Relaxed structures: ZrRuFeSn

A uniaxial stress strained ZrRuFeSn along [110]. Positive strain is tensile. The atoms and the rest of the lattice relaxed, so that the only stress is the imposed one.

ZrRuFeSn (F-43m), relaxed in LDA (VASP):
{"group": "F-43m", "cell": {"a": 6.256}, "sites": [["Fe", "4d", 0.25, 0.25, 0.75], ["Ru", "4c", 0.25, 0.25, 0.25], ["Sn", "4b", 0, 0, 0.5], ["Zr", "4a", 0, 0, 0]]}

ZrRuFeSn (F-43m), relaxed in rMS-RPBEl (VASP):
{"group": "F-43m", "cell": {"a": 6.337}, "sites": [["Fe", "4c", 0.25, 0.25, 0.25], ["Ru", "4d", 0.25, 0.25, 0.75], ["Sn", "4b", 0, 0, 0.5], ["Zr", "4a", 0, 0, 0]]}

ZrRuFeSn (F-43m), relaxed in HSEsol (our DFT code):
{"group": "F-43m", "cell": {"a": 6.265}, "sites": [["Fe", "4c", 0.25, 0.25, 0.25], ["Ru", "4d", 0.25, 0.25, 0.75], ["Sn", "4b", 0, 0, 0.5], ["Zr", "4a", 0, 0, 0]]}

ZrRuFeSn (F-43m), +0.8% uniaxial strain along [110], relaxed in r2SCAN (our DFT code):
{"group": "Imm2", "cell": {"a": 4.469, "b": 4.514, "c": 6.32}, "sites": [["Fe", "2b", 0, 0.5, 0.25], ["Ru", "2b", 0, 0.5, 0.7499], ["Sn", "2a", 0, 0, 0.5004], ["Zr", "2a", 0, 0, 0.9997]]}

ZrRuFeSn (F-43m), +0.8% uniaxial strain along [110], relaxed in PBEsol (our DFT code):
{"group": "Imm2", "cell": {"a": 4.44, "b": 4.485, "c": 6.279}, "sites": [["Fe", "2b", 0, 0.5, 0.25], ["Ru", "2b", 0, 0.5, 0.7499], ["Sn", "2a", 0, 0, 0.5005], ["Zr", "2a", 0, 0, 0.9996]]}

ZrRuFeSn (F-43m), +0.8% uniaxial strain along [110], relaxed in LDA (VASP):
{"group": "Imm2", "cell": {"a": 4.413, "b": 4.459, "c": 6.242}, "sites": [["Fe", "2b", 0, 0.5, 0.25], ["Ru", "2b", 0, 0.5, 0.7499], ["Sn", "2a", 0, 0, 0.5005], ["Zr", "2a", 0, 0, 0.9996]]}

ZrRuFeSn (F-43m), +0.8% uniaxial strain along [110], relaxed in r2SCAN+rVV10 (our DFT code):
{"group": "Imm2", "cell": {"a": 4.456, "b": 4.501, "c": 6.301}, "sites": [["Fe", "2b", 0, 0.5, 0.75], ["Ru", "2b", 0, 0.5, 0.2501], ["Sn", "2a", 0, 0, 0.4996], ["Zr", "2a", 0, 0, 0.0003]]}

ZrRuFeSn (F-43m), +0.8% uniaxial strain along [110], relaxed in rMS-RPBEl (VASP):
{"group": "Imm2", "cell": {"a": 4.473, "b": 4.517, "c": 6.323}, "sites": [["Fe", "2b", 0, 0.5, 0.25], ["Ru", "2b", 0, 0.5, 0.7499], ["Sn", "2a", 0, 0, 0.5003], ["Zr", "2a", 0, 0, 0.9998]]}

ZrRuFeSn (F-43m), +1.6% uniaxial strain along [110], relaxed in r2SCAN (our DFT code):
{"group": "Imm2", "cell": {"a": 4.46, "b": 4.55, "c": 6.308}, "sites": [["Fe", "2b", 0, 0.5, 0.2499], ["Ru", "2b", 0, 0.5, 0.7498], ["Sn", "2a", 0, 0, 0.5009], ["Zr", "2a", 0, 0, 0.9994]]}

ZrRuFeSn (F-43m), +1.6% uniaxial strain along [110], relaxed in LDA (VASP):
{"group": "Imm2", "cell": {"a": 4.402, "b": 4.494, "c": 6.23}, "sites": [["Fe", "2b", 0, 0.5, 0.75], ["Ru", "2b", 0, 0.5, 0.2502], ["Sn", "2a", 0, 0, 0.499], ["Zr", "2a", 0, 0, 0.0008]]}

ZrRuFeSn (F-43m), +2.4% uniaxial strain along [110], relaxed in r2SCAN (our DFT code):
{"group": "Imm2", "cell": {"a": 4.451, "b": 4.586, "c": 6.297}, "sites": [["Fe", "2b", 0, 0.5, 0.2498], ["Ru", "2b", 0, 0.5, 0.7497], ["Sn", "2a", 0, 0, 0.5013], ["Zr", "2a", 0, 0, 0.9992]]}

ZrRuFeSn (F-43m), +2.4% uniaxial strain along [110], relaxed in PBEsol (our DFT code):
{"group": "Imm2", "cell": {"a": 4.42, "b": 4.556, "c": 6.255}, "sites": [["Fe", "2b", 0, 0.5, 0.75], ["Ru", "2b", 0, 0.5, 0.2503], ["Sn", "2a", 0, 0, 0.4986], ["Zr", "2a", 0, 0, 0.001]]}

ZrRuFeSn (F-43m), +2.4% uniaxial strain along [110], relaxed in LDA (VASP):
{"group": "Imm2", "cell": {"a": 4.392, "b": 4.529, "c": 6.219}, "sites": [["Fe", "2b", 0, 0.5, 0.75], ["Ru", "2b", 0, 0.5, 0.2503], ["Sn", "2a", 0, 0, 0.4985], ["Zr", "2a", 0, 0, 0.0012]]}

ZrRuFeSn (F-43m), +2.4% uniaxial strain along [110], relaxed in r2SCAN+rVV10 (our DFT code):
{"group": "Imm2", "cell": {"a": 4.438, "b": 4.572, "c": 6.278}, "sites": [["Fe", "2b", 0, 0.5, 0.7502], ["Ru", "2b", 0, 0.5, 0.2503], ["Sn", "2a", 0, 0, 0.4987], ["Zr", "2a", 0, 0, 0.0008]]}

ZrRuFeSn (F-43m), +2.4% uniaxial strain along [110], relaxed in rMS-RPBEl (VASP):
{"group": "Imm2", "cell": {"a": 4.458, "b": 4.588, "c": 6.298}, "sites": [["Fe", "2b", 0, 0.5, 0.2498], ["Ru", "2b", 0, 0.5, 0.7498], ["Sn", "2a", 0, 0, 0.501], ["Zr", "2a", 0, 0, 0.9994]]}

ZrRuFeSn (F-43m), +2.4% uniaxial strain along [110], relaxed in HSEsol (our DFT code):
{"group": "Imm2", "cell": {"a": 4.41, "b": 4.537, "c": 6.228}, "sites": [["Fe", "2b", 0, 0.5, 0.7502], ["Ru", "2b", 0, 0.5, 0.2503], ["Sn", "2a", 0, 0, 0.4989], ["Zr", "2a", 0, 0, 0.0005]]}

ZrRuFeSn (F-43m), +2.4% uniaxial strain along [110], other dimensions held, relaxed in r2SCAN (our DFT code):
{"group": "Imm2", "cell": {"a": 4.478, "b": 4.586, "c": 6.333}, "sites": [["Fe", "2b", 0, 0.5, 0.7501], ["Ru", "2b", 0, 0.5, 0.2503], ["Sn", "2a", 0, 0, 0.499], ["Zr", "2a", 0, 0, 0.0006]]}

ZrRuFeSn (F-43m), +2.4% uniaxial strain along [110], other dimensions held, relaxed in PBEsol (our DFT code):
{"group": "Imm2", "cell": {"a": 4.449, "b": 4.556, "c": 6.292}, "sites": [["Fe", "2b", 0, 0.5, 0.7501], ["Ru", "2b", 0, 0.5, 0.2503], ["Sn", "2a", 0, 0, 0.4989], ["Zr", "2a", 0, 0, 0.0008]]}

ZrRuFeSn (F-43m), +2.4% uniaxial strain along [110], other dimensions held, relaxed in LDA (VASP):
{"group": "Imm2", "cell": {"a": 4.423, "b": 4.529, "c": 6.255}, "sites": [["Fe", "2b", 0, 0.5, 0.75], ["Ru", "2b", 0, 0.5, 0.2502], ["Sn", "2a", 0, 0, 0.4989], ["Zr", "2a", 0, 0, 0.0009]]}

ZrRuFeSn (F-43m), +2.4% uniaxial strain along [110], other dimensions held, relaxed in r2SCAN+rVV10 (our DFT code):
{"group": "Imm2", "cell": {"a": 4.465, "b": 4.572, "c": 6.314}, "sites": [["Fe", "2b", 0, 0.5, 0.7501], ["Ru", "2b", 0, 0.5, 0.2503], ["Sn", "2a", 0, 0, 0.499], ["Zr", "2a", 0, 0, 0.0006]]}

ZrRuFeSn (F-43m), +2.4% uniaxial strain along [110], other dimensions held, relaxed in rMS-RPBEl (VASP):
{"group": "Imm2", "cell": {"a": 4.481, "b": 4.588, "c": 6.337}, "sites": [["Fe", "2b", 0, 0.5, 0.2498], ["Ru", "2b", 0, 0.5, 0.7499], ["Sn", "2a", 0, 0, 0.5008], ["Zr", "2a", 0, 0, 0.9995]]}
